Relaxed structures: GaBAs2

In GaBAs2, every As atom was replaced by N or Sb. Each began in the structure of GaBAs2, and the atoms and the lattice relaxed within its symmetry.

GaBAs2 (P-4m2), relaxed in optB88-vdW (CP2K):
{"group": "P-4m2", "cell": {"a": 3.711, "c": 5.446}, "sites": [["As", "2g", 0, 0.5, 0.2129], ["B", "1a", 0, 0, 0], ["Ga", "1c", 0.5, 0.5, 0.5]]}

GaBSb2 (P-4m2), relaxed in optB88-vdW (CP2K):
{"group": "P-4m2", "cell": {"a": 4.05, "c": 5.903}, "sites": [["B", "1a", 0, 0, 0], ["Ga", "1c", 0.5, 0.5, 0.5], ["Sb", "2g", 0, 0.5, 0.2167]]}
